Computed properties of WMo2O6 (C222)

This crystal was built from WTi2O6 (C2; itself made from TiO2 by substitution) by replacing Ti by Mo.

The geometry is from PBEsol (our DFT code, 420 eV cutoff) under symmetry constraints. Single-point runs followed with the hybrid HSE06 (our DFT code).

Computing times, on virtual CPUs of a shared AMD EPYC server
Method | k-points | One run
PBEsol (our DFT code) | 7×7×5 | 47 s on 1 CPU
r2SCAN (GPAW) | 7×7×5 | not given
HSE06 (our DFT code) | 7×7×5 | 3.6 min on 6 CPUs
PBEsol+DMFT (w2dynamics) | 8×8×6 | not given
One run is the wall time to compute the 9-atom cell from scratch, at fixed geometry with those k-points, plus any analysis of its bands, orbitals and charges, which differs between methods. DMFT's k-points and times are for primitive cells, which can have fewer atoms, and one run covers its bands and all the iterations of its loop.

A machine-learned potential finds that this structure, once disturbed, distorts and gains at least 11 meV per atom. HSE06 tends to make a metal's bands too wide and its moments too large, so a GGA is often nearer to measurement. The density of states is a broadened average over interpolated bands, and can be 20% or more from the value at the Fermi level itself.

The crystal is orthorhombic (C222). Its primitive cell in extended XYZ format, in Å:
9
Lattice="4.738 -2.8186 -0.0113 4.738 2.8186 -0.0113 0.0172 0 7.175" pbc="T T T"
O 5.76 -0.991 1.146
O 2.003 0 3.583
O 5.772 0.991 6.001
O 3.733 -0.991 6.006
O 7.49 0 3.57
O 3.721 0.991 1.151
Mo 2.38 -1.409 4.728
Mo 2.375 1.409 2.436
W 4.738 0 -0.011

Property | Method and value
Formation energy (eV/atom) | PBEsol gives −1.454
Volume per atom (Å³) | PBEsol gives 21.29
Density of states at E_F (states/eV per atom) | PBEsol gives 0.64, HSE06 gives 0.51

It has no band gap in PBEsol. It has none in HSE06 either. The machine-learned potential MACE-MPA-0 has no result, as it relaxes the crystal to another structure. Dynamical mean-field theory (PBEsol+DMFT in w2dynamics; U = 3.7 eV and J = 0.53 eV on Mo d; a static U of 8 eV on O p) describes the paramagnet at 600 K. Such results depend on U and J, and some true Mott insulators stay metals. The paramagnet is a Fermi liquid. It has a mass enhancement of 1.4 and no large unscreened d moment.